Relaxed structures from a DFT study of ZnO (P63mc) with Sn on 2.78% of the Zn sites (1.2×10²¹ cm⁻³); periodic array of neutral dopants, at the undoped r2SCAN lattice

They can include metastable forms, forms that only their symmetry keeps from distorting, and reference structures, such as a clean host or a free molecule. Many lattices were held, and may come from another functional.

A doped cell (36 O, 1 Sn and 35 Zn atoms), relaxed in r2SCAN on the undoped crystal's lattice:
72
Lattice="9.7064 0 0 4.8532 8.406 0 0 0 10.4233" pbc="T T T"
Zn 6.453 1.894 0.002
Zn 9.725 1.894 0.002
Zn 4.866 4.641 0.002
Zn 11.311 4.641 0.002
Zn 6.502 7.475 0.002
Zn 9.675 7.475 0.002
Sn 12.942 7.472 0.085
O 3.235 1.868 1.972
O 6.477 1.869 1.977
O 9.7 1.869 1.977
O 4.858 4.675 1.977
O 8.089 4.67 1.969
O 11.32 4.675 1.977
O 6.469 7.466 1.977
O 9.708 7.466 1.977
O 12.942 7.472 2.296
Zn 1.618 0.934 2.595
Zn 4.853 0.934 2.595
Zn 3.235 3.736 2.595
Zn 6.476 3.739 2.599
Zn 9.702 3.739 2.599
Zn 8.089 6.533 2.599
Zn 8.089 0.997 2.692
Zn 4.908 6.507 2.692
Zn 11.27 6.507 2.692
O 1.625 0.938 4.568
O 4.846 0.938 4.568
O 3.235 3.727 4.568
O 6.476 3.739 4.57
O 9.701 3.739 4.57
O 8.089 6.532 4.57
O 8.089 0.967 4.656
O 4.882 6.521 4.656
O 11.295 6.521 4.656
Zn 3.235 1.868 5.214
Zn 6.443 1.883 5.21
Zn 9.735 1.883 5.21
Zn 4.852 4.638 5.21
Zn 11.325 4.638 5.21
Zn 8.089 4.67 5.207
Zn 6.498 7.489 5.21
Zn 9.679 7.489 5.21
Zn 12.942 7.472 5.167
O 3.235 1.868 7.189
O 6.445 1.879 7.18
O 9.732 1.879 7.18
O 4.85 4.642 7.18
O 11.327 4.642 7.18
O 8.089 4.67 7.185
O 6.494 7.489 7.18
O 9.684 7.489 7.18
O 12.942 7.472 7.17
Zn 8.089 0.957 7.704
Zn 4.873 6.526 7.704
Zn 11.304 6.526 7.704
Zn 1.624 0.937 7.823
Zn 4.847 0.937 7.823
Zn 3.235 3.729 7.823
Zn 6.475 3.738 7.816
Zn 9.702 3.738 7.816
Zn 8.089 6.533 7.816
O 8.089 1.032 9.697
O 4.938 6.489 9.697
O 11.239 6.489 9.697
O 1.618 0.934 9.802
O 4.853 0.934 9.802
O 3.235 3.736 9.802
O 6.476 3.739 9.791
O 9.701 3.739 9.791
O 8.089 6.532 9.791
Zn 3.235 1.868 10.421
Zn 8.089 4.67 10.417

A doped cell (36 O, 1 Sn and 35 Zn atoms), relaxed in r2SCAN on the undoped crystal's lattice:
72
Lattice="9.7064 0 0 4.8532 8.406 0 0 0 10.4233" pbc="T T T"
Zn 3.234 1.868 0.009
Zn 11.312 4.647 -0.001
Zn 8.09 4.67 0.004
Sn 12.949 7.47 0.121
O 3.237 1.867 1.981
O 6.478 1.87 1.974
O 9.7 1.87 1.973
O 4.858 4.677 1.972
O 8.089 4.669 1.977
O 11.321 4.675 1.976
O 6.471 7.465 1.975
O 9.711 7.464 1.973
O 12.941 7.474 2.371
Zn 1.615 0.933 2.597
Zn 4.857 0.93 2.597
Zn 3.237 3.739 2.597
Zn 6.471 3.738 2.601
Zn 9.705 3.736 2.603
Zn 8.093 6.536 2.601
Zn 8.089 1.005 2.701
Zn 4.914 6.504 2.7
Zn 11.264 6.502 2.703
O 1.623 0.937 4.571
O 4.848 0.936 4.571
O 3.236 3.729 4.571
O 6.475 3.737 4.573
O 9.704 3.736 4.574
O 8.091 6.534 4.572
O 8.089 0.978 4.664
O 4.892 6.514 4.665
O 11.285 6.514 4.667
Zn 12.942 7.472 5.14
Zn 3.235 1.867 5.209
Zn 6.441 1.884 5.221
Zn 9.736 1.882 5.224
Zn 4.853 4.635 5.221
Zn 11.326 4.633 5.224
Zn 8.09 4.669 5.202
Zn 6.501 7.489 5.218
Zn 9.678 7.49 5.223
O 12.942 7.472 7.15
O 3.234 1.868 7.186
O 6.444 1.879 7.189
O 9.73 1.877 7.192
O 4.85 4.641 7.189
O 11.328 4.642 7.193
O 8.09 4.669 7.18
O 6.495 7.488 7.187
O 9.685 7.488 7.192
Zn 8.087 0.947 7.705
Zn 4.866 6.531 7.701
Zn 11.313 6.531 7.705
Zn 1.626 0.937 7.829
Zn 4.843 0.94 7.828
Zn 3.237 3.726 7.83
Zn 6.479 3.74 7.817
Zn 9.7 3.738 7.82
Zn 8.089 6.529 7.817
O 8.088 1.015 9.699
O 4.931 6.493 9.691
O 11.256 6.499 9.7
O 1.619 0.934 9.807
O 4.851 0.935 9.807
O 3.235 3.734 9.808
O 6.48 3.739 9.793
O 9.701 3.74 9.795
O 8.09 6.53 9.793
Zn 6.456 1.891 10.421
Zn 9.721 1.891 10.421
Zn 4.868 4.644 10.419
Zn 6.501 7.472 10.422
Zn 9.68 7.473 10.42
